Relaxed structures: Ge

In pure Ge, one Ge atom in 54 was replaced by B or P. All runs used one cell of 54 atoms, in which the atoms and the lattice relaxed.

B substituting for Ge in Ge (Fd-3m), 1 in 54, relaxed in PBE:
{"group": "F-43m", "cell": {"a": 17.151}, "sites": [["B", "4a", 0, 0, 0], ["Ge", "4c", 0.25, 0.25, 0.25], ["Ge", "16e", 0.0733, 0.0733, 0.9267], ["Ge", "16e", 0.0834, 0.0834, 0.5834], ["Ge", "16e", 0.1665, 0.1665, 0.3335], ["Ge", "16e", 0.1668, 0.1668, 0.6668], ["Ge", "24f", 0, 0, 0.3329], ["Ge", "24g", 0.0828, 0.25, 0.75], ["Ge", "48h", 0.0012, 0.1641, 0.8359], ["Ge", "48h", 0.0836, 0.0836, 0.2492]]}

P substituting for Ge in Ge (Fd-3m), 1 in 54, relaxed in PBE:
{"group": "F-43m", "cell": {"a": 17.304}, "sites": [["Ge", "4c", 0.25, 0.25, 0.25], ["Ge", "16e", 0.0825, 0.0825, 0.9175], ["Ge", "16e", 0.0833, 0.0833, 0.5833], ["Ge", "16e", 0.1666, 0.1666, 0.6666], ["Ge", "16e", 0.1668, 0.1668, 0.3332], ["Ge", "24f", 0, 0, 0.3335], ["Ge", "24g", 0.0837, 0.25, 0.75], ["Ge", "48h", 0.001, 0.1665, 0.1665], ["Ge", "48h", 0.0834, 0.0834, 0.2505], ["P", "4a", 0, 0, 0]]}
